Crystal record: CsRbK2OI2 (I4mm)

The starting structure is a calculated one from the Open Quantum Materials Database.

How was it computed?
VASP relaxed the cell in HSE06, with PBE PAW potentials (O, K_sv, Rb_sv, I_GW, Cs_sv), a 520 eV cutoff, Gaussian smearing of 0.02 eV, 25% exact exchange screened at 0.2 1/Å, and energies, forces and stresses corrected to twice the k-points along each axis by r2SCAN's change. A copy was also relaxed with r2SCAN (VASP) and the machine-learned potential SevenNet-l3i5.

Computing times, on virtual CPUs of a shared Intel Xeon server
Method | k-points | One run
HSE06 (VASP) | 3×3×3 | 4.4 min on 6 CPUs
r2SCAN (VASP) | 5×5×5 | 4.4 min on 1 CPU
SCAN+rVV10 (VASP) | 5×5×5 | 3.3 min on 2 CPUs
rSCAN (VASP) | 5×5×5 | 4.6 min on 1 CPU
PBEsol0 (VASP) | 3×3×3 | 2.7 min on 4 CPUs
SevenNet-l3i5 | n/a | under 1 s on 1 CPU
One run is the wall time to compute the 7-atom cell from scratch, at fixed geometry with those k-points, plus any analysis of its bands, orbitals and charges, which differs between methods. Semilocal runs correct the energies, forces and stresses of HSE06 (VASP) for a coarse k-mesh, and a single run's time leaves them out.

Spin-orbit coupling is left out of the properties listed below, though the crystal holds I. The formation energy's elemental references include the I2 molecule. The HSE06 k-mesh is coarse, which can put its gap about 0.05 eV off.

What does the calculation predict?
Property | HSE06 | r2SCAN | SevenNet-l3i5
Band gap (eV) | 2.49 | 1.77 | n/a
Formation energy (eV/atom) | −1.439 | −1.602 | −1.413
Volume per atom (Å³) | 39.61 | 38.98 | 40.37
Bulk modulus (GPa) | n/a | n/a | 12

In HSE06 the gap is direct; the valence edge is mainly O p. Local-orbital LDA in the program SIESTA disagrees on the volume per atom, giving 34.72 Å³. The hybrid PBEsol0 in the program VASP disagrees on the band gap, giving 3.16 eV.

What is known of its stability?
At 0 K, PBEsol in the program VASP finds no imaginary vibration at the zone centre.

Where are the atoms?
data_CsRbK2OI2
_symmetry_space_group_name_H-M 'I4mm'
_symmetry_Int_Tables_number 107
_cell_length_a 5.454
_cell_length_b 5.454
_cell_length_c 18.646
_cell_angle_alpha 90
_cell_angle_beta 90
_cell_angle_gamma 90
loop_
_atom_site_label
_atom_site_fract_x
_atom_site_fract_y
_atom_site_fract_z
O1 0 0 0.848
K1 0 0.5 0.3486
Rb1 0 0 0.704
I1 0 0 0.4881
I2 0 0 0.2134
Cs1 0 0 0.9972